MgSiF6 (P4/mmm)

The starting structure is that of AlF3 (Pm-3m), with Al replaced by equal parts of Mg and Si in one ordered arrangement.

Method
Structure relaxed by rev-vdW-DF2 in the program VASP. Also run on that structure: the hybrid HSE06@PBE (GPAW), r2SCAN (GPAW) and PBEsol (Quantum ESPRESSO).

Computing times, on virtual CPUs of a shared server
Method | k-points | One run
rev-vdW-DF2 (VASP) | 9×9×4 | not given
PBEsol (Quantum ESPRESSO) | 9×9×4 | not given
r2SCAN (GPAW) | 9×9×4 | 3.1 min on 6 CPUs
HSE06@PBE (GPAW) | 5×5×3 | 3.1 min on 2 CPUs
One run is the wall time to compute the 8-atom cell from scratch, at fixed geometry with those k-points, plus any analysis of its bands, orbitals and charges, which differs between methods.

A machine-learned potential finds that this structure, once disturbed, distorts and gains at least 173 meV per atom. The HSE06@PBE k-mesh misses a band edge, which was reached by a step of 0.12 eV along the rev-vdW-DF2 bands.

Structure
Tetragonal, P4/mmm (No. 123), with a = 3.697 Å, c = 7.847 Å
F 2f (0, 1/2, 0), 2g (0, 0, 0.297), 2e (0, 1/2, 1/2)
Mg 1a (0, 0, 0)
Si 1b (0, 0, 1/2)

Mg has 6 F at 1.85 to 2.33 Å; Si has 6 F at 1.59 to 1.85 Å.

Properties
Band gap (eV): rev-vdW-DF2 gives 1.26, HSE06@PBE gives 3.83, r2SCAN gives 2.29, PBEsol gives 1.22
Formation energy (eV/atom): rev-vdW-DF2 gives −3.107
Volume per atom (Å³): rev-vdW-DF2 gives 13.41
Harmonic-mean electron mass (m_e): rev-vdW-DF2 gives 0.744, PBEsol gives 0.751
Harmonic-mean hole mass (m_e): PBEsol gives 2.46

In rev-vdW-DF2 the gap is indirect; the valence edge is mainly F p.